Relaxed structures: TiAgAl2

In TiAgAl2, every Al atom was replaced by Ga, Ir or Pt. Each began in the structure of TiAgAl2, and the atoms and the lattice relaxed within its symmetry.

TiAgAl2 (P4/mmm), relaxed in PBEsol (VASP):
{"group": "P4/mmm", "cell": {"a": 4.072, "c": 3.791}, "sites": [["Ag", "1c", 0.5, 0.5, 0], ["Al", "2e", 0, 0.5, 0.5], ["Ti", "1a", 0, 0, 0]]}

TiAgAl2 (P4/mmm), relaxed in LAK (VASP):
{"group": "P4/mmm", "cell": {"a": 4.136, "c": 3.866}, "sites": [["Ag", "1c", 0.5, 0.5, 0], ["Al", "2e", 0, 0.5, 0.5], ["Ti", "1a", 0, 0, 0]]}

TiAgPt2 (P4/mmm), spin-polarized, relaxed in PBE (GPAW):
{"group": "P4/mmm", "cell": {"a": 4.067, "c": 3.858}, "sites": [["Ag", "1c", 0.5, 0.5, 0], ["Pt", "2e", 0, 0.5, 0.5], ["Ti", "1a", 0, 0, 0]]}

TiAgPt2 (P4/mmm), spin-polarized, relaxed in LAK (VASP):
{"group": "P4/mmm", "cell": {"a": 4.128, "c": 3.86}, "sites": [["Ag", "1c", 0.5, 0.5, 0], ["Pt", "2e", 0, 0.5, 0.5], ["Ti", "1a", 0, 0, 0]]}

TiAgPt2 (P4/mmm), held on the lattice of TiAgAl2, spin-polarized, relaxed in PBEsol (VASP):
{"group": "P4/mmm", "cell": {"a": 4.072, "c": 3.791}, "sites": [["Ag", "1c", 0.5, 0.5, 0], ["Pt", "2e", 0, 0.5, 0.5], ["Ti", "1a", 0, 0, 0]]}
